Computed properties of ZrTi2Ni4Ge4 (Imm2)

This crystal was derived from Zr3Ni4Ge4 (Immm) by replacing 66.7% of the Zr by Ti in an ordered pattern.

Structure relaxed by r2SCAN in the program VASP. Relaxed separately: PBEsol (VASP) and the machine-learned potential MACE-MPA-0.

Computing times, on virtual CPUs of a shared Intel Xeon server
Method | k-points | One run
r2SCAN (VASP) | 8×8×8 | not given
r2SCAN (GPAW) | 8×8×8 | 16 min on 8 CPUs
PBEsol (VASP) | 8×8×8 | not given
MACE-MPA-0 | n/a | under 1 s on 1 CPU
One run is the wall time to compute the 11-atom cell from scratch, at fixed geometry with those k-points, plus any analysis of its bands, orbitals and charges, which differs between methods.

The properties listed below are for a state with no moment on Ni. The density of states is a broadened average over interpolated bands, and can be 20% or more from the value at the Fermi level itself.

The crystal is orthorhombic, Imm2 (No. 44), with a = 3.846 Å, b = 6.421 Å, c = 12.620 Å. Its sites are Ni 4d (0, 0.301, 0.6792), 4d (0, 0.297, 0.3217); Ge 4d (0, 0.204, 0.4976), 2a (0, 0, 0.7919), 2a (0, 0, 0.2128); Ti 2a (0, 0, 0.0004), 2b (1/2, 0, 0.3721); Zr 2b (0, 1/2, 0.1257).

Property | Method and value
Formation energy (eV/atom) | r2SCAN gives −0.648, PBEsol gives −0.684, MACE-MPA-0 gives −0.605
Volume per atom (Å³) | r2SCAN gives 14.16, PBEsol gives 13.96, MACE-MPA-0 gives 14.44
Bulk modulus (GPa) | MACE-MPA-0 gives 154
Density of states within 0.4 eV of E_F (states/eV per atom) | r2SCAN gives 0.49, PBEsol gives 0.55

It has no band gap in r2SCAN, and the states at the Fermi level are mainly Ni d and Ti d.

At 0 K, MACE-MPA-0 finds no imaginary vibration in a supercell of 44 atoms. Its r2SCAN energy of mixing from Zr3Ni4Ge4 and Ti3Ni4Ge4 in the Immm structure is +14 meV/atom.